Relaxed structures: Y2Ir4RhB4

In Y2Ir4RhB4, one Ir atom in 12 (site 1 of 2) was replaced by Ni or Pd. All runs used one cell of 33 atoms, in which the atoms and the lattice relaxed.

Y2Ir4RhB4 (Fmmm), relaxed in PBEsol:
{"group": "Fmmm", "cell": {"a": 5.451, "b": 9.629, "c": 11.296}, "sites": [["B", "16m", 0, 0.1547, 0.1332], ["Ir", "8e", 0.25, 0.25, 0], ["Ir", "8f", 0.25, 0.25, 0.25], ["Rh", "4a", 0, 0, 0], ["Y", "8i", 0, 0, 0.3595]]}

Y2Ir4RhB4 (Fmmm), relaxed in HSE06:
{"group": "Fmmm", "cell": {"a": 5.473, "b": 9.642, "c": 11.305}, "sites": [["B", "16m", 0, 0.1569, 0.1321], ["Ir", "8e", 0.25, 0.25, 0], ["Ir", "8f", 0.25, 0.25, 0.25], ["Rh", "4a", 0, 0, 0], ["Y", "8i", 0, 0, 0.3597]]}

Ni substituting for Ir (site 1 of 2) in Y2Ir4RhB4 (Fmmm), 1 in 12, relaxed in r2SCAN:
{"group": "C2/m", "cell": {"a": 9.715, "b": 11.338, "c": 9.471, "beta": 120.58}, "sites": [["B", "8j", 0.0095, 0.1309, 0.3365], ["B", "8j", 0.1549, 0.3663, 0], ["B", "8j", 0.1787, 0.3667, 0.6658], ["Ir", "2d", 0, 0.5, 0.5], ["Ir", "4h", 0, 0.2489, 0.5], ["Ir", "4i", 0.1652, 0, 0.8256], ["Ir", "4i", 0.1684, 0.5, 0.8355], ["Ir", "8j", 0.1673, 0.2498, 0.8327], ["Ni", "2c", 0, 0, 0.5], ["Rh", "2b", 0, 0.5, 0], ["Rh", "4i", 0.1673, 0, 0.3382], ["Y", "4g", 0, 0.1406, 0], ["Y", "8j", 0.1646, 0.3585, 0.3323]]}

Ni substituting for Ir (site 1 of 2) in Y2Ir4RhB4 (Fmmm), 1 in 12, relaxed in PBEsol:
{"group": "C2/m", "cell": {"a": 9.656, "b": 11.278, "c": 9.418, "beta": 120.58}, "sites": [["B", "8j", 0.0109, 0.1314, 0.3362], ["B", "8j", 0.153, 0.3657, 0.9999], ["B", "8j", 0.1804, 0.3661, 0.6659], ["Ir", "2d", 0, 0.5, 0.5], ["Ir", "4h", 0, 0.2489, 0.5], ["Ir", "4i", 0.1652, 0, 0.8261], ["Ir", "4i", 0.1682, 0.5, 0.8354], ["Ir", "8j", 0.1673, 0.2498, 0.8327], ["Ni", "2c", 0, 0, 0.5], ["Rh", "2b", 0, 0.5, 0], ["Rh", "4i", 0.1672, 0, 0.3377], ["Y", "4g", 0, 0.1406, 0], ["Y", "8j", 0.1648, 0.3583, 0.3323]]}

Ni substituting for Ir (site 1 of 2) in Y2Ir4RhB4 (Fmmm), 1 in 12, relaxed in HSE06:
{"group": "C2/m", "cell": {"a": 9.697, "b": 11.259, "c": 9.455, "beta": 120.61}, "sites": [["B", "8j", 0.0097, 0.1311, 0.3349], ["B", "8j", 0.1552, 0.3667, 0], ["B", "8j", 0.1784, 0.3667, 0.666], ["Ir", "2d", 0, 0.5, 0.5], ["Ir", "4h", 0, 0.2477, 0.5], ["Ir", "4i", 0.1652, 0, 0.8257], ["Ir", "4i", 0.1677, 0.5, 0.8354], ["Ir", "8j", 0.1674, 0.2497, 0.8328], ["Ni", "2c", 0, 0, 0.5], ["Rh", "2b", 0, 0.5, 0], ["Rh", "4i", 0.1675, 0, 0.3374], ["Y", "4g", 0, 0.1408, 0], ["Y", "8j", 0.1633, 0.3578, 0.3315]]}

Pd substituting for Ir (site 1 of 2) in Y2Ir4RhB4 (Fmmm), 1 in 12, relaxed in r2SCAN:
{"group": "C2/m", "cell": {"a": 9.745, "b": 11.333, "c": 9.523, "beta": 120.6}, "sites": [["B", "8j", 0.0132, 0.1358, 0.3294], ["B", "8j", 0.1554, 0.3667, 0.0005], ["B", "8j", 0.1775, 0.3665, 0.6663], ["Ir", "2d", 0, 0.5, 0.5], ["Ir", "4h", 0, 0.2483, 0.5], ["Ir", "4i", 0.1651, 0, 0.8317], ["Ir", "4i", 0.166, 0.5, 0.8336], ["Ir", "8j", 0.1672, 0.2499, 0.8333], ["Pd", "2c", 0, 0, 0.5], ["Rh", "2b", 0, 0.5, 0], ["Rh", "4i", 0.1671, 0, 0.334], ["Y", "4g", 0, 0.1411, 0], ["Y", "8j", 0.1626, 0.3577, 0.3306]]}

Pd substituting for Ir (site 1 of 2) in Y2Ir4RhB4 (Fmmm), 1 in 12, relaxed in PBEsol:
{"group": "C2/m", "cell": {"a": 9.681, "b": 11.276, "c": 9.466, "beta": 120.57}, "sites": [["B", "8j", 0.0147, 0.1361, 0.3295], ["B", "8j", 0.1537, 0.3662, 0.0004], ["B", "8j", 0.1792, 0.3658, 0.6661], ["Ir", "2d", 0, 0.5, 0.5], ["Ir", "4h", 0, 0.2483, 0.5], ["Ir", "4i", 0.1651, 0, 0.8317], ["Ir", "4i", 0.1662, 0.5, 0.8336], ["Ir", "8j", 0.1672, 0.2499, 0.8333], ["Pd", "2c", 0, 0, 0.5], ["Rh", "2b", 0, 0.5, 0], ["Rh", "4i", 0.1672, 0, 0.3341], ["Y", "4g", 0, 0.1412, 0], ["Y", "8j", 0.1628, 0.3577, 0.3307]]}

Pd substituting for Ir (site 1 of 2) in Y2Ir4RhB4 (Fmmm), 1 in 12, relaxed in HSE06:
{"group": "C2/m", "cell": {"a": 9.705, "b": 11.28, "c": 9.498, "beta": 120.55}, "sites": [["B", "8j", 0.0126, 0.1354, 0.329], ["B", "8j", 0.1558, 0.3671, 0.0005], ["B", "8j", 0.1773, 0.3668, 0.6663], ["Ir", "2d", 0, 0.5, 0.5], ["Ir", "4h", 0, 0.2482, 0.5], ["Ir", "4i", 0.1652, 0, 0.8317], ["Ir", "4i", 0.1659, 0.5, 0.8336], ["Ir", "8j", 0.1672, 0.2498, 0.8332], ["Pd", "2c", 0, 0, 0.5], ["Rh", "2b", 0, 0.5, 0], ["Rh", "4i", 0.1672, 0, 0.3339], ["Y", "4g", 0, 0.1412, 0], ["Y", "8j", 0.162, 0.3576, 0.3302]]}
